Relaxed structures: KSrHfBiO6

Biaxial strain was applied to KSrHfBiO6 in the (111) plane. Positive strain is tensile. The atoms and the rest of the lattice relaxed, so that the only stress is the imposed one.

KSrHfBiO6 (F-43m), -1.5% biaxial strain in the (111) plane, relaxed in PBE (VASP):
{"group": "R3m", "cell": {"a": 5.815, "c": 14.65}, "sites": [["Bi", "3a", 0, 0, 0], ["Hf", "3a", 0, 0, 0.4992], ["K", "3a", 0, 0, 0.7492], ["O", "9b", 0.0006, 0.5003, 0.7529], ["O", "9b", 0.0035, 0.5017, 0.2497], ["Sr", "3a", 0, 0, 0.2437]]}

KSrHfBiO6 (F-43m), -0.75% biaxial strain in the (111) plane, relaxed in PBE (VASP):
{"group": "R3m", "cell": {"a": 5.86, "c": 14.552}, "sites": [["Bi", "3a", 0, 0, 0], ["Hf", "3a", 0, 0, 0.5005], ["K", "3a", 0, 0, 0.2505], ["O", "9b", 0.0009, 0.5005, 0.2479], ["O", "9b", 0.1684, 0.3367, 0.0838], ["Sr", "3a", 0, 0, 0.7537]]}

KSrHfBiO6 (F-43m), +0.75% biaxial strain in the (111) plane, relaxed in PBE (VASP):
{"group": "R3m", "cell": {"a": 5.948, "c": 14.381}, "sites": [["Bi", "3a", 0, 0, 0], ["Hf", "3a", 0, 0, 0.4995], ["K", "3a", 0, 0, 0.2497], ["O", "9b", 0.0049, 0.5024, 0.25], ["O", "9b", 0.1683, 0.3365, 0.0844], ["Sr", "3a", 0, 0, 0.7476]]}

KSrHfBiO6 (F-43m), +1.5% biaxial strain in the (111) plane, relaxed in PBE (VASP):
{"group": "R3m", "cell": {"a": 5.992, "c": 14.305}, "sites": [["Bi", "3a", 0, 0, 0.0001], ["Hf", "3a", 0, 0, 0.4992], ["K", "3a", 0, 0, 0.2496], ["O", "9b", 0.0057, 0.5028, 0.2504], ["O", "9b", 0.1683, 0.3366, 0.0845], ["Sr", "3a", 0, 0, 0.7466]]}

KSrHfBiO6 (F-43m), +1.5% biaxial strain in the (111) plane, other dimensions held, relaxed in PBE (VASP):
{"group": "R3m", "cell": {"a": 5.992, "c": 14.462}, "sites": [["Bi", "3a", 0, 0, 0], ["Hf", "3a", 0, 0, 0.4995], ["K", "3a", 0, 0, 0.2497], ["O", "9b", 0.0053, 0.5026, 0.25], ["O", "9b", 0.1684, 0.3369, 0.0844], ["Sr", "3a", 0, 0, 0.7473]]}
